Monoclinic Ti2ZrMoC4 from first principles

The starting structure is that of TiTaC2 (R-3m), with Ta replaced by equal parts of Zr and Mo in one ordered arrangement.

r2SCAN: meta-GGA DFT (VASP), gave the structure
PBEsol: plane-wave DFT (GPAW), relaxed for itself
PET-OMat-S: machine-learned potential, relaxed for itself

Computing times, on virtual CPUs of a shared server
Method | k-points | One run
r2SCAN (VASP) | 12×12×7 | not given
r2SCAN (GPAW) | 12×12×7 | 11 min on 8 CPUs
PBEsol (GPAW) | 12×12×7 | 5 min on 8 CPUs
PET-OMat-S | n/a | under 1 s on 1 CPU
One run is the wall time to compute the 8-atom cell from scratch, at fixed geometry with those k-points, plus any analysis of its bands, orbitals and charges, which differs between methods.

The density of states is a broadened average over interpolated bands, and can be 20% or more from the value at the Fermi level itself. The formation energy's elemental references include diamond-cubic C. The k-mesh alone can make changes of about 3% in the density of states, so its trend here is hardly resolved.

The crystal is monoclinic (C2/m). Its primitive cell in extended XYZ format, in Å:
8
Lattice="5.419 0.001 0.0006 4.5111 3.0025 0.0006 -0.9183 -0.2778 5.3471" pbc="T T T"
C 8.095 2.448 3.289
C 5.465 1.653 4.636
C 3.547 1.073 0.712
C 0.917 0.277 2.059
Ti 1.814 0.549 3.992
Ti 7.198 2.177 1.357
Zr 0 0 0
Mo 4.506 1.363 2.674

Formation energy (eV/atom): r2SCAN gives −0.778, PBEsol gives −0.692, PET-OMat-S gives −0.662
Volume per atom (Å³): r2SCAN gives 10.87, PBEsol gives 10.59, PET-OMat-S gives 10.86
Bulk modulus (GPa): PET-OMat-S gives 257
Density of states at E_F (states/eV per atom): r2SCAN gives 0.33, PBEsol gives 0.34

It has no band gap in r2SCAN, and the states at the Fermi level are mainly Mo d and Ti d.

At 0 K, PET-OMat-S finds no imaginary vibration in a supercell of 64 atoms.